Relaxed structures: Al3PAs2

One point defect at a time was put into Al3PAs2: As-on-Al antisite (next to 4 As); Al-on-As antisite; Al interstitial. The perfect cell has 30 atoms. Its lattice was held, and the atoms relaxed.

A neutral As-on-Al antisite (next to 4 As) in Al3PAs2 (I-4m2), 30-atom cell, relaxed in r2SCAN (VASP):
{"group": "I-4", "cell": {"a": 8.87, "c": 16.806}, "sites": [["Al", "4e", 0, 0, 0.3296], ["Al", "8g", 0.0963, 0.7003, 0.4996], ["Al", "8g", 0.1011, 0.6981, 0.1713], ["Al", "8g", 0.1027, 0.6987, 0.8285], ["As", "2a", 0, 0, 0], ["As", "4f", 0, 0.5, 0.0856], ["As", "8g", 0.1019, 0.1986, 0.5851], ["As", "8g", 0.1052, 0.2124, 0.9099], ["P", "2d", 0, 0.5, 0.75], ["P", "8g", 0.0982, 0.1996, 0.2494]]}

A neutral As-on-Al antisite (next to 4 As) in Al3PAs2 (I-4m2), 30-atom cell, relaxed in PBE (VASP):
{"group": "I-4", "cell": {"a": 8.947, "c": 16.945}, "sites": [["Al", "4e", 0, 0, 0.3293], ["Al", "8g", 0.0962, 0.7002, 0.4997], ["Al", "8g", 0.1013, 0.6981, 0.1717], ["Al", "8g", 0.1026, 0.6986, 0.8281], ["As", "2a", 0, 0, 0], ["As", "4f", 0, 0.5, 0.0858], ["As", "8g", 0.1019, 0.1986, 0.5853], ["As", "8g", 0.105, 0.212, 0.9099], ["P", "2d", 0, 0.5, 0.75], ["P", "8g", 0.0981, 0.1995, 0.2494]]}

A neutral Al-on-As antisite in Al3PAs2 (I-4m2), 30-atom cell, spin-polarized, relaxed in r2SCAN (VASP):
30
Lattice="3.9669 7.9338 0 7.9338 -3.9669 0 5.9503 1.9834 -8.403" pbc="T T T"
Al 13.85 1.994 -8.265
Al 9.951 5.94 -8.265
As 9.917 0 -6.981
As 13.863 -0.036 -6.952
As 9.938 7.97 -6.952
As 9.918 3.917 -6.932
As 13.883 4.017 -6.932
Al 7.941 0.018 -5.536
Al 11.893 -0.018 -5.536
Al 7.914 3.976 -5.538
Al 11.901 3.967 -5.535
Al 7.953 7.925 -5.538
P 3.999 1.962 -4.222
P 7.902 2.005 -4.222
P 11.949 1.984 -4.238
P 11.853 5.949 -4.238
P 7.934 5.95 -4.191
Al 9.907 -2.001 -3.003
Al 9.927 2.001 -3.003
Al 9.915 5.948 -2.851
Al 5.952 5.952 -2.851
Al 5.95 1.983 -2.844
As 1.983 0.035 -1.456
As 9.917 3.932 -1.456
As 5.977 -0.001 -1.413
Al 9.917 0 -1.422
As 5.924 3.968 -1.413
Al 3.964 -0.001 -0.016
Al 7.937 3.968 -0.016
Al 11.901 3.967 -0.028

A neutral Al-on-As antisite in Al3PAs2 (I-4m2), 30-atom cell, spin-polarized, relaxed in PBE (VASP):
30
Lattice="4.0011 8.0021 0 8.0021 -4.0011 0 6.0016 2.0005 -8.4723" pbc="T T T"
Al 13.976 2.011 -8.341
Al 10.03 5.991 -8.341
As 10.003 0 -7.035
As 13.983 -0.035 -7.008
As 10.004 3.953 -6.988
As 14.003 4.049 -6.988
As 10.024 8.037 -7.008
Al 8.01 0.018 -5.574
Al 11.995 -0.018 -5.574
Al 7.983 4.01 -5.578
Al 12.003 4.001 -5.573
Al 8.022 7.993 -5.578
P 4.032 1.979 -4.256
P 7.971 2.022 -4.256
P 12.05 2.001 -4.271
P 11.956 6.001 -4.271
P 8.002 6.002 -4.225
Al 9.992 -2.007 -3.026
Al 10.013 2.007 -3.026
Al 6.002 2.001 -2.875
Al 6.004 6.005 -2.88
Al 10 5.998 -2.88
As 2 0.038 -1.472
As 10.003 3.963 -1.472
As 6.029 -0.001 -1.429
Al 10.003 0 -1.434
As 5.974 4.002 -1.429
Al 3.998 0 -0.016
Al 8.005 4.002 -0.016
Al 12.003 4.001 -0.028

A neutral Al interstitial in Al3PAs2 (I-4m2), 30-atom cell, relaxed in r2SCAN (VASP):
{"group": "I-4", "cell": {"a": 8.87, "c": 16.806}, "sites": [["Al", "2c", 0, 0.5, 0.25], ["Al", "2d", 0, 0.5, 0.75], ["Al", "4f", 0, 0.5, 0.5773], ["Al", "8g", 0.0876, 0.2076, 0.0739], ["Al", "8g", 0.1007, 0.1995, 0.4209], ["Al", "8g", 0.1017, 0.1944, 0.7497], ["As", "4e", 0, 0, 0.3367], ["As", "8g", 0.1026, 0.6974, 0.1651], ["As", "8g", 0.1048, 0.7109, 0.8389], ["P", "2a", 0, 0, 0], ["P", "8g", 0.0971, 0.7005, 0.501]]}

A neutral Al interstitial in Al3PAs2 (I-4m2), 30-atom cell, relaxed in PBE (VASP):
{"group": "I-4", "cell": {"a": 8.947, "c": 16.945}, "sites": [["Al", "2a", 0, 0, 0], ["Al", "2b", 0, 0, 0.5], ["Al", "4e", 0, 0, 0.3275], ["Al", "8g", 0.0872, 0.7081, 0.8234], ["Al", "8g", 0.1008, 0.6995, 0.1713], ["Al", "8g", 0.1013, 0.6949, 0.4997], ["As", "4f", 0, 0.5, 0.087], ["As", "8g", 0.1029, 0.1974, 0.915], ["As", "8g", 0.1054, 0.2118, 0.5893], ["P", "2d", 0, 0.5, 0.75], ["P", "8g", 0.0968, 0.2003, 0.2512]]}
